Relaxed structures: SnGe

One point defect at a time was put into SnGe: Ge vacancy (site 3 of 7); Sn vacancy (site 5 of 7). The perfect cell has 42 atoms. Its lattice was held, and the atoms relaxed.

SnGe (R3m), relaxed in r2SCAN:
{"group": "R3m", "cell": {"a": 4.335, "c": 74.565}, "sites": [["Ge", "3a", 0, 0, 0.0005], ["Ge", "3a", 0, 0, 0.2532], ["Ge", "3a", 0, 0, 0.2862], ["Ge", "3a", 0, 0, 0.3911], ["Ge", "3a", 0, 0, 0.4242], ["Ge", "3a", 0, 0, 0.5391], ["Ge", "3a", 0, 0, 0.6769], ["Sn", "3a", 0, 0, 0.1027], ["Sn", "3a", 0, 0, 0.1407], ["Sn", "3a", 0, 0, 0.5747], ["Sn", "3a", 0, 0, 0.7126], ["Sn", "3a", 0, 0, 0.8226], ["Sn", "3a", 0, 0, 0.8606], ["Sn", "3a", 0, 0, 0.9647]]}

SnGe (R3m), relaxed in PBEsol:
{"group": "R3m", "cell": {"a": 4.323, "c": 74.47}, "sites": [["Ge", "3a", 0, 0, 0.0006], ["Ge", "3a", 0, 0, 0.2533], ["Ge", "3a", 0, 0, 0.2863], ["Ge", "3a", 0, 0, 0.3911], ["Ge", "3a", 0, 0, 0.4242], ["Ge", "3a", 0, 0, 0.5392], ["Ge", "3a", 0, 0, 0.6769], ["Sn", "3a", 0, 0, 0.1027], ["Sn", "3a", 0, 0, 0.1406], ["Sn", "3a", 0, 0, 0.5748], ["Sn", "3a", 0, 0, 0.7126], ["Sn", "3a", 0, 0, 0.8227], ["Sn", "3a", 0, 0, 0.8606], ["Sn", "3a", 0, 0, 0.9649]]}

A neutral Ge vacancy (site 3 of 7) in SnGe (R3m), 42-atom cell, relaxed in r2SCAN:
41
Lattice="0 -7.5091 0 -6.503 3.7545 0 2.1677 -1.2515 -24.8549" pbc="T T T"
Sn 0.001 -4.999 -22.347
Sn -2.173 -1.256 -22.347
Sn -4.33 2.5 -22.347
Ge -2.167 -3.756 -21.429
Ge -4.334 0 -21.429
Ge -0.001 0.001 -21.444
Ge -2.168 -3.756 -18.955
Ge -4.334 0.001 -18.955
Ge -0.002 0.001 -18.965
Sn -4.337 -2.504 -18.05
Sn 0 -2.501 -18.05
Sn -2.167 1.251 -18.039
Ge -4.337 -2.503 -15.379
Ge -0.001 -2.502 -15.379
Ge -2.168 1.251 -15.36
Sn 0.007 -5.001 -14.458
Sn -2.169 -1.26 -14.458
Sn -4.343 2.508 -14.458
Sn -0.017 -5.015 -11.601
Sn -2.169 -1.232 -11.601
Sn -4.321 2.495 -11.601
Sn -2.169 -3.755 -10.357
Sn -4.335 0.001 -10.357
Sn -0.003 0.001 -10.357
Sn -2.169 -4.112 -7.474
Sn -4.026 0.18 -7.474
Sn -0.31 0.179 -7.472
Ge -4.335 -2.502 -6.876
Ge -0.001 -2.504 -6.876
Ge -2.166 1.25 -4.878
Ge -4.334 -2.504 -4.419
Ge 0.001 -2.503 -4.419
Sn -0.069 -5.047 -3.612
Sn -2.167 -1.171 -3.612
Sn -4.262 2.461 -3.613
Ge -0.025 -5.021 -0.916
Ge -2.167 -1.222 -0.916
Ge -4.309 2.488 -0.915
Ge -2.167 -3.748 -0.176
Ge -4.341 -0.004 -0.176
Ge 0.007 -0.004 -0.176

A neutral Ge vacancy (site 3 of 7) in SnGe (R3m), 42-atom cell, relaxed in PBEsol:
41
Lattice="0 -7.4879 0 -6.4847 3.7439 0 2.1616 -1.248 -24.8232" pbc="T T T"
Sn 0.002 -4.984 -22.334
Sn -2.168 -1.253 -22.334
Sn -4.316 2.492 -22.334
Ge -2.161 -3.746 -21.406
Ge -4.321 0 -21.406
Ge -0.001 0.001 -21.426
Ge -2.162 -3.746 -18.931
Ge -4.322 0.001 -18.931
Ge -0.003 0.001 -18.946
Sn -4.326 -2.497 -18.02
Sn -0.001 -2.493 -18.02
Sn -2.16 1.247 -18.006
Ge -4.326 -2.496 -15.35
Ge -0.001 -2.494 -15.35
Ge -2.161 1.248 -15.328
Sn 0.008 -4.985 -14.424
Sn -2.164 -1.258 -14.424
Sn -4.332 2.501 -14.423
Sn -0.023 -5.003 -11.571
Sn -2.164 -1.223 -11.571
Sn -4.304 2.485 -11.57
Sn -2.163 -3.738 -10.3
Sn -4.329 -0.002 -10.3
Sn 0.002 -0.001 -10.3
Sn -2.163 -4.149 -7.423
Sn -3.973 0.204 -7.423
Sn -0.35 0.202 -7.422
Ge -4.322 -2.495 -6.89
Ge -0.001 -2.497 -6.89
Ge -2.158 1.246 -4.976
Ge -4.321 -2.496 -4.429
Ge 0.001 -2.498 -4.429
Sn -0.087 -5.045 -3.625
Sn -2.159 -1.147 -3.625
Sn -4.233 2.444 -3.625
Ge -0.025 -5.008 -0.93
Ge -2.16 -1.218 -0.93
Ge -4.296 2.48 -0.929
Ge -2.16 -3.735 -0.195
Ge -4.33 -0.006 -0.195
Ge 0.009 -0.005 -0.194

A neutral Sn vacancy (site 5 of 7) in SnGe (R3m), 42-atom cell, relaxed in r2SCAN:
41
Lattice="0 -7.5091 0 -6.503 3.7545 0 2.1677 -1.2515 -24.8549" pbc="T T T"
Ge -0.001 -5.007 -24.828
Ge -2.167 -1.25 -24.828
Ge -4.333 2.502 -24.825
Sn -0.002 -5.007 -22.142
Sn -2.168 -1.249 -22.142
Sn -4.334 2.502 -22.136
Ge -2.166 -3.751 -21.222
Ge -4.337 -0.003 -21.222
Ge -0.003 0.002 -21.222
Ge -2.169 -3.749 -18.744
Ge -4.341 -0.001 -18.744
Ge -0.01 0.006 -18.745
Sn -4.341 -2.514 -17.825
Sn 0.007 -2.492 -17.825
Sn -2.186 1.262 -17.822
Ge -4.344 -2.544 -15.15
Ge 0.031 -2.475 -15.15
Ge -2.216 1.279 -15.144
Sn -0.007 -5 -14.299
Sn -2.176 -1.248 -14.299
Sn -4.347 2.51 -14.04
Sn 0.006 -5.004 -11.433
Sn -2.167 -1.258 -11.433
Sn -2.661 -4.05 -10.615
Sn 0.502 -0.29 -10.629
Sn -4.326 0.575 -10.615
Sn 0.021 -0.012 -7.755
Sn -2.175 -3.766 -7.748
Sn -4.329 0.012 -7.748
Ge -4.33 -2.51 -6.805
Ge 0.009 -2.505 -6.805
Ge -2.163 1.249 -6.805
Ge -4.332 -2.49 -4.328
Ge -0.01 -2.513 -4.328
Ge -2.15 1.241 -4.329
Sn 0.004 -5.008 -3.399
Sn -2.164 -1.253 -3.399
Sn -4.332 2.501 -3.433
Ge 0.001 -5.007 -0.716
Ge -2.167 -1.252 -0.716
Ge -4.334 2.502 -0.735

A neutral Sn vacancy (site 5 of 7) in SnGe (R3m), 42-atom cell, relaxed in PBEsol:
41
Lattice="0 -7.4879 0 -6.4847 3.7439 0 2.1616 -1.248 -24.8232" pbc="T T T"
Ge -0.001 -4.993 -24.803
Ge -2.161 -1.246 -24.803
Ge -4.32 2.494 -24.797
Sn -0.003 -4.993 -22.114
Sn -2.162 -1.245 -22.114
Sn -4.322 2.495 -22.103
Ge -2.158 -3.739 -21.181
Ge -4.325 -0.005 -21.181
Ge -0.004 0.002 -21.181
Ge -2.156 -3.737 -18.699
Ge -4.327 -0.008 -18.699
Ge -0.011 0.006 -18.699
Sn -4.327 -2.514 -17.763
Sn 0.014 -2.484 -17.763
Sn -2.182 1.26 -17.763
Ge -4.33 -2.569 -15.089
Ge 0.06 -2.453 -15.089
Ge -2.236 1.291 -15.087
Sn -0.006 -4.987 -14.265
Sn -2.169 -1.245 -14.265
Sn -4.332 2.501 -13.868
Sn 0.004 -4.989 -11.407
Sn -2.162 -1.253 -11.407
Sn -2.683 -4.053 -10.654
Sn 0.526 -0.304 -10.663
Sn -4.316 0.607 -10.654
Sn -2.167 -3.754 -7.79
Sn -4.317 0.01 -7.79
Sn 0.018 -0.01 -7.794
Ge -4.318 -2.504 -6.831
Ge 0.01 -2.497 -6.831
Ge -2.159 1.246 -6.831
Ge -4.321 -2.48 -4.349
Ge -0.013 -2.505 -4.349
Ge -2.145 1.238 -4.349
Sn 0.002 -4.993 -3.405
Sn -2.159 -1.249 -3.405
Sn -4.322 2.495 -3.444
Ge 0.001 -4.993 -0.719
Ge -2.161 -1.248 -0.719
Ge -4.323 2.496 -0.741
